Computed properties of W7Ir (C2/m)

This crystal was modelled from W7Ag (C2/m; itself made from W by substitution) by replacing Ag by Ir.

We optimised the atoms and lattice with plane-wave r2SCAN in our DFT code, keeping the symmetry. For comparison we relaxed it with the hybrid HSE06 (our DFT code).

Computing times, on virtual CPUs of a shared AMD EPYC server
Method | k-points | One run
r2SCAN (our DFT code) | 9×9×8 | 2.1 min on 1 CPU
SCAN+rVV10 (VASP) | 9×9×8 | not given
r2SCAN+SOC (our DFT code) | 9×9×8 | 2.4 min on 6 CPUs
HSE06 (our DFT code) | 7×7×7 | 87 s on 8 CPUs
HISS (our DFT code) | 7×7×7 | 90 s on 8 CPUs
One run is the wall time to compute the 8-atom cell from scratch, at fixed geometry with those k-points, plus any analysis of its bands, orbitals and charges, which differs between methods.

The resistivity is only the part that phonons cause in a perfect, ordered crystal, by the Boltzmann equation with harmonic phonons and no thermal expansion. In tests, half of 74 compounds measured 1.1 to 2 times r2SCAN's value, or 1.2 to 2.1 times PBEsol's, in part from their defects. A quarter measured more, carbides often several times as much, and a few about a third less than was computed. Spin-orbit coupling is left out, and can matter with Ir or W: in tests with Ta, W, Re, Ir and Pt, leaving it out put the resistivity 4 to 36% low. The mean over directions is the inverse of the mean conductivity, and is near a polycrystal's value. HSE06 tends to make a metal's bands too wide and its moments too large, so a GGA is often nearer to measurement.

Monoclinic, C2/m (No. 12), with a = 5.483 Å, b = 8.881 Å, c = 5.483 Å, β = 109.5°
Ir 2b (0, 1/2, 0)
W 8j (0.257, 0.244, 0.250), 2a (0, 0, 0), 2d (0, 1/2, 1/2), 2c (0, 0, 1/2)

Formation energy (eV/atom): r2SCAN gives 0.075, HSE06 gives 0.090
Volume per atom (Å³): r2SCAN gives 15.73, HSE06 gives 15.62
Resistivity from phonons at 300 K (mean over directions), in μΩ cm: r2SCAN gives 30.9

It has no band gap in r2SCAN, and the states at the Fermi level are mainly W d. It has none in HSE06 or HISS either. The machine-learned potential SevenNet-0 disagrees on the formation energy, giving −0.066 eV/atom. The tight-binding model GFN1-xTB has no result, as it failed a test of convergence.

At 0 K, r2SCAN finds no imaginary vibration in a supercell of 64 atoms. In r2SCAN it is unstable against its elements.